Relaxed structures: FeCoNi

Films of FeCoNi with (11-20) faces were cut to different thicknesses. Each has the bulk's composition, and bare surfaces. The in-plane lattice was held at the bulk's, and all atoms relaxed.

The (11-20) surface of FeCoNi (P3m1), 3.7 Å film, spin-polarized, relaxed in PBEsol:
9
Lattice="6.1001 0 0 0 4.2618 0 0 0 15.4605" pbc="T T F"
Fe 2.039 0.729 6.544
Ni 6.087 2.144 6.582
Co 4.058 3.533 6.629
Ni 0.016 0.019 7.73
Co 4.101 1.385 7.73
Fe 2.015 2.833 7.73
Co 4.058 3.533 8.832
Fe 2.039 0.729 8.916
Ni 6.087 2.144 8.878

The (11-20) surface of FeCoNi (P3m1), 4.9 Å film, spin-polarized, relaxed in PBEsol:
12
Lattice="6.1001 0 0 0 4.2618 0 0 0 16.6907" pbc="T T F"
Fe 2.052 0.731 6.508
Ni 6.087 2.143 6.62
Co 4.064 3.522 6.677
Ni 0.021 0.022 7.655
Co 4.066 1.386 7.67
Fe 2.01 2.85 7.687
Fe 2.01 0.719 9.004
Ni 0.021 2.153 9.036
Co 4.066 3.517 9.021
Co 4.064 1.391 10.014
Ni 6.087 0.012 10.07
Fe 2.052 2.862 10.183

The (11-20) surface of FeCoNi (P3m1), 6.2 Å film, spin-polarized, relaxed in PBEsol:
15
Lattice="6.1001 0 0 0 4.2618 0 0 0 17.921" pbc="T T F"
Fe 2.051 0.738 6.496
Ni 6.087 2.136 6.606
Co 4.054 3.525 6.652
Ni 0.017 0.019 7.69
Co 4.075 1.383 7.694
Fe 2.02 2.847 7.663
Fe 2.014 0.72 8.96
Ni 6.099 2.145 8.96
Co 4.078 3.541 8.96
Ni 0.017 0.019 10.231
Co 4.075 1.383 10.227
Fe 2.02 2.847 10.258
Ni 6.087 2.136 11.315
Co 4.054 3.525 11.269
Fe 2.051 0.738 11.425
